Relaxed structures: Pb2SnSTe2

Films of Pb2SnSTe2 with (11-20) faces were cut to different thicknesses. Each has the bulk's composition, and bare surfaces. The in-plane lattice was held at the bulk's, and all atoms relaxed.

Pb2SnSTe2 (P3m1), relaxed in HSE06:
{"group": "P3m1", "cell": {"a": 4.435, "c": 10.969}, "sites": [["Pb", "1a", 0, 0, 0.8283], ["Pb", "1b", "1/3", "2/3", 0.4671], ["S", "1a", 0, 0, 0.3364], ["Sn", "1c", "2/3", "1/3", 0.1825], ["Te", "1b", "1/3", "2/3", 0.0238], ["Te", "1c", "2/3", "1/3", 0.6618]]}

Pb2SnSTe2 (P3m1), relaxed in PBEsol:
{"group": "P3m1", "cell": {"a": 4.39, "c": 10.727}, "sites": [["Pb", "1a", 0, 0, 0.8362], ["Pb", "1b", "1/3", "2/3", 0.4729], ["S", "1a", 0, 0, 0.3263], ["Sn", "1c", "2/3", "1/3", 0.1907], ["Te", "1b", "1/3", "2/3", 0.0191], ["Te", "1c", "2/3", "1/3", 0.6549]]}

Pb2SnSTe2 (P3m1), relaxed in r2SCAN+rVV10+SOC:
{"group": "P3m1", "cell": {"a": 4.405, "c": 10.892}, "sites": [["Pb", "1a", 0, 0, 0.8443], ["Pb", "1b", "1/3", "2/3", 0.4819], ["S", "1a", 0, 0, 0.3155], ["Sn", "1c", "2/3", "1/3", 0.1956], ["Te", "1b", "1/3", "2/3", 0.0134], ["Te", "1c", "2/3", "1/3", 0.6492]]}

The (11-20) surface of Pb2SnSTe2 (P3m1), 4.4 Å film, relaxed in HSE06:
12
Lattice="10.9773 0 0 0 7.6817 0 0 0 15.1941" pbc="T T F"
Te 3.826 1.373 6.52
Pb 5.582 3.934 6.534
Te 10.858 3.903 6.473
Sn 8.962 0.975 6.642
Pb 1.75 6.394 6.768
S 7.443 6.465 7.16
S 7.443 2.625 8.034
Pb 1.75 2.553 8.426
Sn 8.962 4.816 8.552
Pb 5.582 0.093 8.66
Te 10.858 0.063 8.721
Te 3.826 5.214 8.674

The (11-20) surface of Pb2SnSTe2 (P3m1), 4.4 Å film, relaxed in PBEsol:
12
Lattice="10.7274 0 0 0 7.6044 0 0 0 15.1941" pbc="T T F"
Te 3.71 1.285 6.414
Te 10.545 3.816 6.416
Sn 8.809 1.101 6.65
Pb 5.499 3.943 6.615
Pb 1.748 6.335 6.851
S 7.235 6.333 7.053
S 7.235 2.531 8.141
Pb 1.748 2.533 8.343
Sn 8.809 4.903 8.544
Pb 5.499 0.141 8.579
Te 10.545 0.014 8.778
Te 3.71 5.088 8.78

The (11-20) surface of Pb2SnSTe2 (P3m1), 4.4 Å film, relaxed in r2SCAN:
12
Lattice="10.9897 0 0 0 7.7031 0 0 0 15.1941" pbc="T T F"
Te 3.842 1.379 6.516
Te 10.868 3.926 6.472
Pb 5.584 3.953 6.514
Sn 8.965 0.953 6.627
Pb 1.753 6.414 6.769
S 7.451 6.483 7.185
S 7.451 2.632 8.009
Pb 1.753 2.563 8.425
Sn 8.965 4.805 8.567
Pb 5.584 0.101 8.68
Te 10.868 0.075 8.722
Te 3.842 5.231 8.679

The (11-20) surface of Pb2SnSTe2 (P3m1), 4.4 Å film, relaxed in r2SCAN+rVV10+SOC:
12
Lattice="10.8905 0 0 0 7.63 0 0 0 15.1941" pbc="T T F"
Te 10.767 3.888 6.448
Te 3.829 1.354 6.495
Pb 5.509 3.935 6.488
Sn 8.893 0.936 6.62
Pb 1.738 6.342 6.799
S 7.382 6.435 7.219
S 7.382 2.62 7.975
Pb 1.738 2.527 8.395
Sn 8.893 4.751 8.574
Pb 5.509 0.12 8.706
Te 10.767 0.073 8.746
Te 3.829 5.169 8.699

The (11-20) surface of Pb2SnSTe2 (P3m1), 6.6 Å film, relaxed in HSE06:
18
Lattice="10.9773 0 0 0 7.6817 0 0 0 17.3883" pbc="T T F"
Te 3.85 1.471 6.365
Te 10.961 3.953 6.482
Pb 1.663 6.217 6.523
Sn 8.708 1.008 6.687
Pb 5.661 3.63 6.667
S 7.512 6.61 6.832
Pb 5.552 0.092 8.694
Te 10.884 0.06 8.694
S 7.398 2.501 8.694
Pb 1.861 2.619 8.694
Te 3.761 5.184 8.694
Sn 9.093 5.22 8.694
S 7.512 6.61 10.556
Sn 8.708 1.008 10.702
Pb 5.661 3.63 10.722
Te 10.961 3.953 10.906
Pb 1.663 6.217 10.866
Te 3.85 1.471 11.023

The (11-20) surface of Pb2SnSTe2 (P3m1), 6.6 Å film, relaxed in PBEsol:
18
Lattice="10.7274 0 0 0 7.6044 0 0 0 17.3883" pbc="T T F"
Te 3.722 1.456 6.381
Te 10.666 3.905 6.502
Pb 1.667 6.17 6.538
Sn 8.528 1.018 6.689
Pb 5.586 3.607 6.665
S 7.304 6.527 6.842
Te 10.647 0.035 8.694
Pb 5.417 0.1 8.694
S 7.265 2.509 8.694
Pb 1.8 2.58 8.694
Te 3.704 5.118 8.694
Sn 8.857 5.13 8.694
S 7.304 6.527 10.546
Sn 8.528 1.018 10.7
Pb 5.586 3.607 10.724
Te 10.666 3.905 10.887
Pb 1.667 6.17 10.851
Te 3.722 1.456 11.008

The (11-20) surface of Pb2SnSTe2 (P3m1), 6.6 Å film, relaxed in r2SCAN:
18
Lattice="10.9897 0 0 0 7.7031 0 0 0 17.3883" pbc="T T F"
Te 3.858 1.483 6.358
Te 10.966 3.974 6.479
Pb 1.67 6.243 6.52
Sn 8.71 1.004 6.672
Pb 5.688 3.641 6.663
S 7.511 6.622 6.835
Pb 5.55 0.087 8.694
Te 10.887 0.06 8.694
S 7.423 2.503 8.694
Pb 1.857 2.62 8.694
Te 3.77 5.196 8.694
Sn 9.099 5.225 8.694
S 7.511 6.622 10.553
Sn 8.71 1.004 10.717
Pb 5.688 3.641 10.725
Te 10.966 3.974 10.909
Pb 1.67 6.243 10.868
Te 3.858 1.483 11.03

The (11-20) surface of Pb2SnSTe2 (P3m1), 6.6 Å film, relaxed in r2SCAN+rVV10+SOC:
18
Lattice="10.8905 0 0 0 7.63 0 0 0 17.3883" pbc="T T F"
Te 3.814 1.46 6.357
Te 10.857 3.914 6.476
Pb 1.658 6.172 6.51
Pb 5.629 3.616 6.645
Sn 8.653 1.024 6.687
S 7.446 6.559 6.843
Pb 5.494 0.086 8.694
Te 10.795 0.059 8.694
S 7.397 2.5 8.694
Pb 1.829 2.584 8.694
Te 3.745 5.15 8.694
Sn 8.973 5.175 8.694
S 7.446 6.559 10.545
Sn 8.653 1.024 10.701
Pb 5.629 3.616 10.744
Te 10.857 3.914 10.913
Pb 1.658 6.172 10.879
Te 3.814 1.46 11.031

The (11-20) surface of Pb2SnSTe2 (P3m1), 8.8 Å film, relaxed in HSE06:
24
Lattice="10.9773 0 0 0 7.6817 0 0 0 19.5824" pbc="T T F"
Te 3.861 1.355 6.32
Te 10.836 3.911 6.32
Pb 5.627 3.839 6.43
Pb 1.717 6.348 6.476
Sn 8.874 0.992 6.556
S 7.451 6.494 6.874
S 7.431 2.615 8.074
Pb 1.775 2.557 8.3
Sn 8.99 4.943 8.365
Pb 5.587 0.121 8.486
Te 3.76 5.236 8.459
Te 10.933 7.68 8.528
Te 3.76 1.395 11.123
Te 10.933 3.84 11.055
Pb 5.587 3.962 11.096
Sn 8.99 1.102 11.218
Pb 1.775 6.397 11.282
S 7.431 6.456 11.508
S 7.451 2.653 12.709
Sn 8.874 4.833 13.026
Pb 1.717 2.507 13.106
Pb 5.627 7.68 13.153
Te 10.836 0.07 13.263
Te 3.861 5.195 13.262

The (11-20) surface of Pb2SnSTe2 (P3m1), 8.8 Å film, relaxed in PBEsol:
24
Lattice="10.7274 0 0 0 7.6044 0 0 0 19.5824" pbc="T T F"
Te 3.798 1.292 6.313
Te 10.518 3.851 6.354
Pb 1.688 6.301 6.559
Pb 5.578 3.794 6.655
Sn 8.66 1.107 6.751
S 7.266 6.403 6.85
Pb 1.764 2.521 8.274
Pb 5.5 0.083 8.53
S 7.244 2.551 8.452
Sn 8.788 5.001 8.46
Te 3.619 5.151 8.589
Te 10.668 7.572 8.66
Te 10.668 3.769 10.923
Te 3.619 1.348 10.993
Sn 8.788 1.199 11.122
Pb 5.5 3.885 11.052
S 7.244 6.353 11.13
Pb 1.764 6.323 11.309
S 7.266 2.6 12.732
Sn 8.66 4.91 12.831
Pb 5.578 7.596 12.927
Pb 1.688 2.499 13.024
Te 10.518 0.049 13.228
Te 3.798 5.094 13.27

The (11-20) surface of Pb2SnSTe2 (P3m1), 8.8 Å film, relaxed in r2SCAN:
24
Lattice="10.9897 0 0 0 7.7031 0 0 0 19.5824" pbc="T T F"
Te 3.886 1.354 6.337
Te 10.838 3.929 6.326
Pb 5.643 3.845 6.43
Pb 1.715 6.366 6.456
Sn 8.867 0.995 6.56
S 7.458 6.511 6.897
S 7.441 2.627 8.103
Pb 1.778 2.563 8.301
Sn 8.994 4.955 8.388
Te 10.945 0.002 8.518
Pb 5.603 0.113 8.526
Te 3.762 5.256 8.45
Te 3.762 1.404 11.132
Te 10.945 3.854 11.064
Pb 5.603 3.964 11.057
Sn 8.994 1.104 11.195
Pb 1.778 6.415 11.281
S 7.441 6.478 11.48
S 7.458 2.66 12.685
Sn 8.867 4.847 13.022
Pb 1.715 2.514 13.126
Te 3.886 5.205 13.246
Pb 5.643 7.696 13.153
Te 10.838 0.077 13.256

The (11-20) surface of Pb2SnSTe2 (P3m1), 8.8 Å film, relaxed in r2SCAN+rVV10+SOC:
24
Lattice="10.8905 0 0 0 7.63 0 0 0 19.5824" pbc="T T F"
Te 3.89 1.322 6.364
Te 10.721 3.884 6.353
Pb 5.598 3.804 6.493
Pb 1.672 6.301 6.477
Sn 8.783 1.017 6.631
S 7.397 6.455 6.942
S 7.386 2.615 8.219
Pb 1.771 2.522 8.303
Sn 8.91 4.921 8.447
Te 3.704 5.217 8.479
Te 10.853 0.001 8.569
Pb 5.547 0.09 8.584
Te 10.853 3.816 11.014
Pb 5.547 3.905 10.999
Sn 8.91 1.106 11.136
Te 3.704 1.402 11.103
Pb 1.771 6.337 11.279
S 7.386 6.43 11.363
S 7.397 2.64 12.641
Sn 8.783 4.832 12.951
Pb 1.672 2.486 13.106
Pb 5.598 7.619 13.09
Te 10.721 0.069 13.229
Te 3.89 5.137 13.218

The (11-20) surface of Pb2SnSTe2 (P3m1), 11.0 Å film, relaxed in HSE06:
30
Lattice="10.9773 0 0 0 7.6817 0 0 0 21.7766" pbc="T T F"
Te 3.871 1.361 6.301
Te 10.83 3.994 6.397
Pb 1.672 6.291 6.543
Pb 5.692 3.635 6.564
Sn 8.737 1.02 6.691
S 7.497 6.537 6.864
Pb 1.82 2.6 8.414
S 7.399 2.535 8.499
Sn 9.04 5.113 8.545
Te 3.817 5.151 8.543
Te 10.871 0.047 8.63
Pb 5.605 0.078 8.613
Sn 8.812 1.085 10.888
Te 3.73 1.487 10.888
Pb 5.607 3.729 10.888
Te 0.081 3.866 10.888
Pb 1.741 6.239 10.888
S 7.449 6.729 10.888
Te 10.871 0.047 13.147
Pb 5.605 0.078 13.163
Sn 9.04 5.113 13.232
Te 3.817 5.151 13.234
S 7.399 2.535 13.278
Pb 1.82 2.6 13.363
S 7.497 6.537 14.912
Sn 8.737 1.02 15.086
Pb 5.692 3.635 15.213
Pb 1.672 6.291 15.233
Te 10.83 3.994 15.38
Te 3.871 1.361 15.475

The (11-20) surface of Pb2SnSTe2 (P3m1), 11.0 Å film, relaxed in PBEsol:
30
Lattice="10.7274 0 0 0 7.6044 0 0 0 21.7766" pbc="T T F"
Te 3.791 1.345 6.359
Te 10.532 3.937 6.436
Pb 5.651 3.614 6.638
Pb 1.654 6.23 6.555
Sn 8.524 1.058 6.753
S 7.287 6.472 6.895
Pb 1.765 2.572 8.426
Te 3.734 5.093 8.563
Sn 8.806 5.073 8.639
Te 10.626 0.032 8.665
Pb 5.472 0.073 8.679
S 7.25 2.525 8.658
Sn 8.644 1.086 10.888
Te 3.586 1.47 10.888
Pb 5.544 3.697 10.888
Te 0.01 3.809 10.888
Pb 1.74 6.187 10.888
S 7.294 6.559 10.888
Te 10.626 0.032 13.111
Pb 5.472 0.073 13.098
S 7.25 2.525 13.118
Sn 8.806 5.073 13.138
Te 3.734 5.093 13.213
Pb 1.765 2.572 13.35
S 7.287 6.472 14.882
Sn 8.524 1.058 15.023
Pb 5.651 3.614 15.139
Pb 1.654 6.23 15.221
Te 10.532 3.937 15.341
Te 3.791 1.345 15.418

The (11-20) surface of Pb2SnSTe2 (P3m1), 11.0 Å film, relaxed in r2SCAN:
30
Lattice="10.9897 0 0 0 7.7031 0 0 0 21.7766" pbc="T T F"
Te 3.873 1.373 6.287
Te 10.839 4.013 6.389
Pb 5.708 3.652 6.542
Pb 1.684 6.317 6.542
Sn 8.737 1.008 6.667
S 7.496 6.546 6.864
Pb 1.819 2.602 8.409
S 7.414 2.546 8.481
Sn 9.047 5.109 8.54
Te 3.832 5.164 8.544
Pb 5.605 0.077 8.613
Te 10.872 0.05 8.628
Sn 8.822 1.082 10.888
Te 3.744 1.5 10.888
Pb 5.655 3.739 10.888
Te 0.073 3.883 10.888
Pb 1.747 6.264 10.888
S 7.435 6.756 10.888
Te 10.872 0.05 13.149
Pb 5.605 0.077 13.163
Sn 9.047 5.109 13.237
Te 3.832 5.164 13.233
S 7.414 2.546 13.296
Pb 1.819 2.602 13.367
S 7.496 6.546 14.912
Sn 8.737 1.008 15.11
Pb 5.708 3.652 15.234
Pb 1.684 6.317 15.235
Te 10.839 4.013 15.388
Te 3.873 1.373 15.49

The (11-20) surface of Pb2SnSTe2 (P3m1), 11.0 Å film, relaxed in r2SCAN+rVV10+SOC:
30
Lattice="10.8905 0 0 0 7.63 0 0 0 21.7766" pbc="T T F"
Te 3.871 1.349 6.316
Te 10.715 3.959 6.412
Pb 1.634 6.243 6.541
Pb 5.686 3.622 6.563
Sn 8.674 1.031 6.711
S 7.428 6.492 6.904
Pb 1.794 2.564 8.409
S 7.388 2.542 8.547
Te 3.799 5.124 8.541
Pb 5.542 0.072 8.639
Sn 8.928 5.07 8.61
Te 10.78 0.054 8.658
Sn 8.747 1.099 10.888
Te 3.675 1.484 10.888
Pb 5.558 3.723 10.888
Te 0.064 3.82 10.888
Pb 1.749 6.183 10.888
S 7.425 6.635 10.888
Pb 5.542 0.072 13.137
Te 10.78 0.054 13.118
S 7.388 2.542 13.229
Te 3.799 5.124 13.236
Sn 8.928 5.07 13.167
Pb 1.794 2.564 13.367
S 7.428 6.492 14.873
Sn 8.674 1.031 15.065
Pb 5.686 3.622 15.213
Pb 1.634 6.243 15.235
Te 10.715 3.959 15.365
Te 3.871 1.349 15.461
